Relaxed structures: CdMgZn2Te4

A uniaxial stress strained CdMgZn2Te4 along [010]. Positive strain is tensile. Indices refer to the conventional cell of the ordered crystal (Pmm2). On the tetragonal axes of the simpler crystal in which Cd and Mg aren't told apart, [010] is of the type <100>. The atoms and the rest of the lattice relaxed, so that the only stress is the imposed one.

CdMgZn2Te4 (Pmm2), relaxed in PBE (VASP):
{"group": "Pmm2", "cell": {"a": 4.493, "b": 8.975, "c": 6.419}, "sites": [["Cd", "1b", 0, 0.5, 0.0014], ["Mg", "1a", 0, 0, 0.9983], ["Te", "1c", 0.5, 0, 0.7373], ["Te", "1d", 0.5, 0.5, 0.729], ["Te", "2g", 0, 0.2461, 0.2671], ["Zn", "2h", 0.5, 0.2487, 0.4999]]}

CdMgZn2Te4 (Pmm2), relaxed in PBE+D3(BJ) (SIESTA):
{"group": "Pmm2", "cell": {"a": 4.462, "b": 8.914, "c": 6.342}, "sites": [["Cd", "1b", 0, 0.5, 0.0009], ["Mg", "1a", 0, 0, 0.9988], ["Te", "1c", 0.5, 0, 0.7388], ["Te", "1d", 0.5, 0.5, 0.7295], ["Te", "2g", 0, 0.2465, 0.2661], ["Zn", "2h", 0.5, 0.248, 0.4999]]}

CdMgZn2Te4 (Pmm2), +1.5% uniaxial strain along [010], relaxed in PBE (VASP):
{"group": "Pmm2", "cell": {"a": 4.492, "b": 9.109, "c": 6.364}, "sites": [["Cd", "1b", 0, 0.5, 0.0025], ["Mg", "1a", 0, 0, 0.9998], ["Te", "1c", 0.5, 0, 0.7363], ["Te", "1d", 0.5, 0.5, 0.7276], ["Te", "2g", 0, 0.2464, 0.2658], ["Zn", "2h", 0.5, 0.2486, 0.501]]}

CdMgZn2Te4 (Pmm2), +1.5% uniaxial strain along [010], relaxed in PBE+D3(BJ) (SIESTA):
{"group": "Pmm2", "cell": {"a": 4.462, "b": 9.048, "c": 6.276}, "sites": [["Cd", "1b", 0, 0.5, 0.0026], ["Mg", "1a", 0, 0, 0.0001], ["Te", "1c", 0.5, 0, 0.7373], ["Te", "1d", 0.5, 0.5, 0.7281], ["Te", "2g", 0, 0.2467, 0.2647], ["Zn", "2h", 0.5, 0.2482, 0.5012]]}

CdMgZn2Te4 (Pmm2), +3% uniaxial strain along [010], relaxed in PBE (VASP):
{"group": "Pmm2", "cell": {"a": 4.492, "b": 9.244, "c": 6.307}, "sites": [["Cd", "1b", 0, 0.5, 0.0036], ["Mg", "1a", 0, 0, 0.0014], ["Te", "1c", 0.5, 0, 0.7354], ["Te", "1d", 0.5, 0.5, 0.7262], ["Te", "2g", 0, 0.2467, 0.2647], ["Zn", "2h", 0.5, 0.2484, 0.502]]}

CdMgZn2Te4 (Pmm2), +3% uniaxial strain along [010], relaxed in PBE+D3(BJ) (SIESTA):
{"group": "Pmm2", "cell": {"a": 4.463, "b": 9.181, "c": 6.205}, "sites": [["Cd", "1b", 0, 0.5, 0.0042], ["Mg", "1a", 0, 0, 0.0016], ["Te", "1c", 0.5, 0, 0.736], ["Te", "1d", 0.5, 0.5, 0.7267], ["Te", "2g", 0, 0.2469, 0.2632], ["Zn", "2h", 0.5, 0.2483, 0.5026]]}

CdMgZn2Te4 (Pmm2), +4.5% uniaxial strain along [010], relaxed in PBE (VASP):
{"group": "Pmm2", "cell": {"a": 4.492, "b": 9.379, "c": 6.25}, "sites": [["Cd", "1b", 0, 0.5, 0.0051], ["Mg", "1a", 0, 0, 0.0027], ["Te", "1c", 0.5, 0, 0.7342], ["Te", "1d", 0.5, 0.5, 0.7252], ["Te", "2g", 0, 0.247, 0.2635], ["Zn", "2h", 0.5, 0.2488, 0.5029]]}

CdMgZn2Te4 (Pmm2), +4.5% uniaxial strain along [010], relaxed in PBE+D3(BJ) (SIESTA):
{"group": "Pmm2", "cell": {"a": 4.465, "b": 9.315, "c": 6.132}, "sites": [["Cd", "1b", 0, 0.5, 0.0053], ["Mg", "1a", 0, 0, 0.0037], ["Te", "1c", 0.5, 0, 0.7349], ["Te", "1d", 0.5, 0.5, 0.7248], ["Te", "2g", 0, 0.2473, 0.2618], ["Zn", "2h", 0.5, 0.2483, 0.5039]]}

CdMgZn2Te4 (Pmm2), +4.5% uniaxial strain along [010], other dimensions held, relaxed in PBE (VASP):
{"group": "Pmm2", "cell": {"a": 4.493, "b": 9.379, "c": 6.419}, "sites": [["Cd", "1b", 0, 0.5, 0.0047], ["Mg", "1a", 0, 0, 0.0022], ["Te", "1c", 0.5, 0, 0.7343], ["Te", "1d", 0.5, 0.5, 0.7262], ["Te", "2g", 0, 0.247, 0.2638], ["Zn", "2h", 0.5, 0.2489, 0.5025]]}

CdMgZn2Te4 (Pmm2), +4.5% uniaxial strain along [010], other dimensions held, relaxed in PBE+D3(BJ) (SIESTA):
{"group": "Pmm2", "cell": {"a": 4.462, "b": 9.315, "c": 6.343}, "sites": [["Cd", "1b", 0, 0.5, 0.0053], ["Mg", "1a", 0, 0, 0.0029], ["Te", "1c", 0.5, 0, 0.7343], ["Te", "1d", 0.5, 0.5, 0.726], ["Te", "2g", 0, 0.2472, 0.2623], ["Zn", "2h", 0.5, 0.2486, 0.5034]]}
